Crystal record: YbGa (Pm-3m)

The starting structure is Crystallography Open Database 1522651.

r2SCAN: meta-GGA DFT (VASP), gave the structure
HSE06: hybrid DFT (VASP), at the r2SCAN geometry
PBEsol: plane-wave DFT (VASP), relaxed for itself

Computing times, on virtual CPUs of a shared AMD EPYC server
Method | k-points | One run
r2SCAN (VASP) | 11×11×11 | 36 s on 1 CPU
PBEsol (VASP) | 11×11×11 | 9.4 s on 1 CPU
MS-PBEl (VASP) | 11×11×11 | 30 s on 1 CPU
r2SCAN+D3(BJ) (VASP) | 11×11×11 | 47 s on 1 CPU
HSE06 (VASP) | 10×10×10 | 3.8 min on 8 CPUs
One run is the wall time to compute the 2-atom cell from scratch, at fixed geometry with those k-points, plus any analysis of its bands, orbitals and charges, which differs between methods. HSE06 (VASP) takes its exact exchange from every second k-point along each axis.

r2SCAN: The 4f electrons are frozen in the core as in Yb2+, so there are no 4f levels or moments. HSE06: The 4f electrons are frozen in the core as in Yb2+, so there are no 4f levels or moments. PBEsol: The 4f electrons are frozen in the core as in Yb2+, so there are no 4f levels or moments. r2SCAN (VASP): With the Yb_2 pseudopotential, volumes can be far from those in all-electron runs with the same functional: YbO's is 5% smaller and YbF2's over 10% smaller, while YbS's is 4% larger. PBEsol (VASP): With the Yb_2 pseudopotential, volumes can be far from those in all-electron runs with the same functional: YbO's is 5% smaller and YbF2's over 10% smaller, while YbS's is 4% larger. HSE06 tends to make a metal's bands too wide and its moments too large, so a GGA is often nearer to measurement. The density of states is a broadened average over interpolated bands, and can be 20% or more from the value at the Fermi level itself.

Cubic, Pm-3m (No. 221), with a = 3.550 Å
Ga 1b (1/2, 1/2, 1/2)
Yb 1a (0, 0, 0)

Property | Method and value
Formation energy (eV/atom) | r2SCAN gives −0.646, PBEsol gives −0.583
Volume per atom (Å³) | r2SCAN gives 22.37, PBEsol gives 21.75
Bulk modulus (GPa) | PBEsol gives 47
Density of states at E_F (states/eV per atom) | r2SCAN gives 0.41, HSE06 gives 0.35, PBEsol gives 0.45
Shear modulus (GPa) | PBEsol gives 32
Debye temperature from elasticity (K) | PBEsol gives 219

It has no band gap in r2SCAN, and the states at the Fermi level are mainly Ga p, Yb d and Yb p. It has none in HSE06 either. In ABINIT, PBEsol gives a formation energy of −0.536 eV/atom (while in VASP it gives −0.583 eV/atom), a bulk modulus of 62 GPa (while in VASP it gives 47 GPa) and a density of states at E_F of 1.96 states/eV per atom (while in VASP it gives 0.45 states/eV per atom). All-electron WC in the program FLEUR disagrees on the density of states at E_F, giving 1.64 states/eV per atom.

At 0 K, PBEsol finds no imaginary vibration at the zone centre.